Relaxed structures: Ta5NbN6

Biaxial strain was applied to Ta5NbN6 in the (001) plane. Positive strain is tensile. Indices refer to the conventional cell of the ordered crystal (Imm2). On the hexagonal axes of the simpler crystal in which Nb and Ta aren't told apart, (001) is of the type {11-20}. The atoms and the rest of the lattice relaxed, so that the only stress is the imposed one.

Ta5NbN6 (Imm2), -0.8% biaxial strain in the (001) plane, relaxed in PBE (VASP):
{"group": "Imm2", "cell": {"a": 5.793, "b": 8.99, "c": 5.263}, "sites": [["N", "2a", 0, 0, 0.3931], ["N", "2b", 0, 0.5, 0.8921], ["N", "4d", 0, 0.1973, 0.8026], ["N", "4d", 0, 0.304, 0.3032], ["Nb", "2a", 0, 0, 0.0003], ["Ta", "2b", 0, 0.5, 0.5012], ["Ta", "8e", 0.2496, 0.1668, 0.5005]]}

Ta5NbN6 (Imm2), +0.8% biaxial strain in the (001) plane, relaxed in PBE (VASP):
{"group": "Imm2", "cell": {"a": 5.886, "b": 9.135, "c": 5.204}, "sites": [["N", "2a", 0, 0, 0.3941], ["N", "2b", 0, 0.5, 0.8929], ["N", "4d", 0, 0.1972, 0.8038], ["N", "4d", 0, 0.3041, 0.3043], ["Nb", "2a", 0, 0, 0.9986], ["Ta", "2b", 0, 0.5, 0.4993], ["Ta", "8e", 0.2496, 0.1664, 0.4998]]}

Ta5NbN6 (Imm2), +1.6% biaxial strain in the (001) plane, relaxed in PBE (VASP):
{"group": "Imm2", "cell": {"a": 5.933, "b": 9.208, "c": 5.176}, "sites": [["N", "2a", 0, 0, 0.3946], ["N", "2b", 0, 0.5, 0.8932], ["N", "4d", 0, 0.1971, 0.8043], ["N", "4d", 0, 0.3042, 0.3048], ["Nb", "2a", 0, 0, 0.9978], ["Ta", "2b", 0, 0.5, 0.4983], ["Ta", "8e", 0.2495, 0.1662, 0.4995]]}

Ta5NbN6 (Imm2), +1.6% biaxial strain in the (001) plane, other dimensions held, relaxed in PBE (VASP):
{"group": "Imm2", "cell": {"a": 5.933, "b": 9.208, "c": 5.233}, "sites": [["N", "2a", 0, 0, 0.3934], ["N", "2b", 0, 0.5, 0.892], ["N", "4d", 0, 0.1968, 0.8042], ["N", "4d", 0, 0.3046, 0.3048], ["Nb", "2a", 0, 0, 0.9986], ["Ta", "2b", 0, 0.5, 0.4991], ["Ta", "8e", 0.2495, 0.1663, 0.4998]]}
